Relaxed structures: GeSiC

In GeSiC, every Si atom was replaced by Sn or Pb. Each began in the structure of GeSiC, and the atoms and the lattice relaxed within its symmetry.

GeSiC (I41md), relaxed in r2SCAN (our DFT code):
{"group": "I4_1md", "cell": {"a": 3.397, "c": 14.654}, "sites": [["C", "4a", 0, 0, 0.0871], ["Ge", "4a", 0, 0, 0.7596], ["Si", "4a", 0, 0, 0.4033]]}

GeSiC (I41md), relaxed in PBEsol (Quantum ESPRESSO):
{"group": "I4_1md", "cell": {"a": 3.35, "c": 14.903}, "sites": [["C", "4a", 0, 0, 0.0873], ["Ge", "4a", 0, 0, 0.7609], ["Si", "4a", 0, 0, 0.4018]]}

GeSiC (I41md), relaxed in LDA (VASP):
{"group": "I4_1md", "cell": {"a": 3.342, "c": 14.893}, "sites": [["C", "4a", 0, 0, 0.0876], ["Ge", "4a", 0, 0, 0.7608], ["Si", "4a", 0, 0, 0.4016]]}

GeSiC (I41md), relaxed in HSE06 (our DFT code):
{"group": "I4_1md", "cell": {"a": 3.39, "c": 14.652}, "sites": [["C", "4a", 0, 0, 0.0869], ["Ge", "4a", 0, 0, 0.7598], ["Si", "4a", 0, 0, 0.4032]]}

GeSiC (I41md), relaxed in HSE12 (our DFT code):
{"group": "I4_1md", "cell": {"a": 3.384, "c": 14.63}, "sites": [["C", "4a", 0, 0, 0.0869], ["Ge", "4a", 0, 0, 0.7598], ["Si", "4a", 0, 0, 0.4033]]}

GeSnC (I41md), relaxed in r2SCAN (our DFT code):
{"group": "I4_1md", "cell": {"a": 3.654, "c": 16.609}, "sites": [["C", "4a", 0, 0, 0.0782], ["Ge", "4a", 0, 0, 0.7673], ["Sn", "4a", 0, 0, 0.4045]]}

GeSnC (I41md), relaxed in LDA (VASP) (doubtful: it relaxed to a cell whose proportions differ from the given one's by over 8%):
{"group": "I4_1md", "cell": {"a": 3.53, "c": 17.464}, "sites": [["C", "4a", 0, 0, 0.0779], ["Ge", "4a", 0, 0, 0.7693], ["Sn", "4a", 0, 0, 0.4028]]}

GeSnC (I41md), relaxed in HSE06 (our DFT code):
{"group": "I4_1md", "cell": {"a": 3.641, "c": 16.523}, "sites": [["C", "4a", 0, 0, 0.0786], ["Ge", "4a", 0, 0, 0.7668], ["Sn", "4a", 0, 0, 0.4045]]}

GeSnC (I41md), relaxed in HSE12 (our DFT code):
{"group": "I4_1md", "cell": {"a": 3.642, "c": 16.362}, "sites": [["C", "4a", 0, 0, 0.0787], ["Ge", "4a", 0, 0, 0.7664], ["Sn", "4a", 0, 0, 0.4049]]}

GePbC (I41md), unstable to distortion according to a learned potential, relaxed in PBEsol (Quantum ESPRESSO):
{"group": "I4_1md", "cell": {"a": 3.401, "c": 20.756}, "sites": [["C", "4a", 0, 0, 0.0728], ["Ge", "4a", 0, 0, 0.7757], ["Pb", "4a", 0, 0, 0.4016]]}

GePbC (I41md), unstable to distortion according to a learned potential, relaxed in LDA (VASP):
{"group": "I4_1md", "cell": {"a": 3.392, "c": 20.679}, "sites": [["C", "4a", 0, 0, 0.0725], ["Ge", "4a", 0, 0, 0.7753], ["Pb", "4a", 0, 0, 0.4023]]}

GePbC (I41md), unstable to distortion according to a learned potential, relaxed in HSE06 (our DFT code):
{"group": "I4_1md", "cell": {"a": 3.398, "c": 21.368}, "sites": [["C", "4a", 0, 0, 0.0729], ["Ge", "4a", 0, 0, 0.7772], ["Pb", "4a", 0, 0, 0.3999]]}

GePbC (I41md), unstable to distortion according to a learned potential, relaxed in HSE12 (our DFT code):
{"group": "I4_1md", "cell": {"a": 3.39, "c": 21.347}, "sites": [["C", "4a", 0, 0, 0.0729], ["Ge", "4a", 0, 0, 0.7772], ["Pb", "4a", 0, 0, 0.3999]]}
